Relaxed structures: RuCo2AlC

The amount of Ge in RuCo2AlC was varied, by putting it in place of one C atom in cells of 30 and 20 atoms. In each cell the atoms and the lattice relaxed.

Ge substituting for C in RuCo2AlC (P4/mmm), 16.7% Ge, spin-polarized, relaxed in PBEsol:
30
Lattice="-3.8034 3.7018 3.9843 3.8034 -3.7018 3.9843 3.7023 7.3023 0" pbc="T T T"
Ge 1.203 0.078 1.987
Co 3.424 1.745 1.987
Co -0.17 1.868 1.987
C -0.113 3.679 1.987
Co 1.755 3.684 1.987
C 3.67 3.664 1.987
Co 3.552 5.511 1.987
Co 1.707 7.381 1.987
Al 1.581 9.225 3.762
Al 1.892 1.841 3.868
Ru 7.298 3.8 3.932
Al 1.767 5.571 3.865
Ru 3.759 -0.077 3.966
Ru -0.045 3.625 3.994
Ru 3.623 3.676 3.976
Ru -0.181 7.378 3.983
Ru 3.494 7.502 4.027
Al 5.571 1.869 4.094
Al -1.911 5.542 4.091
Al 5.384 5.523 4.198
Co 1.849 -0.107 5.972
C -0.178 0.299 5.972
Co 3.619 1.835 5.972
Co 0.942 1.937 5.972
Co -1.24 2.029 5.972
C -0.036 3.551 5.972
C 3.636 3.725 5.972
Co 1.792 4.124 5.972
Co 3.708 5.594 5.972
Co 1.662 7.006 5.972

Ge substituting for C in RuCo2AlC (P4/mmm), 16.7% Ge, spin-polarized, relaxed in r2SCAN (doubtful):
30
Lattice="-3.8354 3.6965 4.0085 3.8354 -3.6965 4.0085 3.7998 7.36 0" pbc="T T T"
Ge 1.143 0.024 1.999
Co 3.576 1.79 1.999
Co -0.117 1.895 1.999
C -0.085 3.7 1.999
C 3.718 3.705 1.999
Co 1.799 3.758 1.999
Co 3.604 5.546 1.999
Co 1.79 7.428 1.999
Al 1.926 1.853 3.85
Al 1.64 9.276 3.81
Ru 3.612 -3.477 3.94
Al 1.841 5.612 3.908
Ru 3.81 -0.045 3.989
Ru -0.025 3.652 4.018
Ru 3.698 3.699 3.999
Ru -0.137 7.396 4.008
Ru -0.224 0.22 4.067
Al 5.677 1.916 4.099
Al -1.91 5.55 4.158
Al 5.475 5.579 4.197
Co 1.888 -0.132 6.008
C -0.181 0.311 6.008
Co 0.988 1.931 6.008
Co 3.654 1.872 6.008
Co -1.215 2.063 6.008
C -0.035 3.572 6.008
C 3.762 3.767 6.008
Co 1.885 4.077 6.008
Co 3.745 5.656 6.008
Co 1.706 7.092 6.008

Ge substituting for C in RuCo2AlC (P4/mmm), 25% Ge, spin-polarized, relaxed in PBEsol:
20
Lattice="-3.8026 -3.677 -3.9911 3.8026 3.677 -3.9911 3.8202 -3.6946 -3.9911" pbc="T T T"
Co 3.496 -1.892 -9.96
Al 1.528 -5.61 -8.099
Al 1.955 -1.949 -7.845
Al 5.331 -1.934 -7.83
C -0.172 -3.745 -5.969
Co 1.683 -3.598 -5.969
Co -0.144 -1.926 -5.969
Co 3.606 -1.912 -5.969
Co 5.665 -0.335 -5.969
Ge 1.075 -0.051 -5.969
C 3.785 0.043 -5.969
Co 2.566 1.559 -5.969
Co 4.747 1.748 -5.969
Al 1.955 -1.949 -4.093
Ru 3.683 0.069 -4.001
Ru 3.538 3.402 -4.04
Ru -0.119 -3.608 -3.946
Ru -0.264 -0.275 -3.907
C -0.186 -0.325 -1.978
Co 1.758 0.196 -1.978

Ge substituting for C in RuCo2AlC (P4/mmm), 25% Ge, spin-polarized, relaxed in r2SCAN (doubtful):
20
Lattice="-3.9032 -3.6528 -4.0266 3.9032 3.6528 -4.0266 3.9061 -3.6546 -4.0266" pbc="T T T"
Co 3.571 -1.871 -10.049
Al 1.518 -5.56 -8.124
Al 2.05 -1.935 -7.958
Al 5.421 -1.907 -7.947
C -0.164 -3.713 -6.022
Co 1.703 -3.525 -6.022
Co -0.196 -1.889 -6.022
Co 3.706 -1.899 -6.022
Co 5.801 -0.345 -6.022
Ge 1.096 -0.044 -6.022
C 3.86 0.062 -6.022
Co 2.636 1.541 -6.022
Co 4.859 1.746 -6.022
Al 2.05 -1.935 -4.086
Ru 3.645 3.338 -4.084
Ru -0.128 -3.538 -3.985
Ru 3.776 0.115 -4.033
Ru -0.258 -0.315 -3.934
C -0.219 -0.335 -1.996
Co 1.83 0.206 -1.996
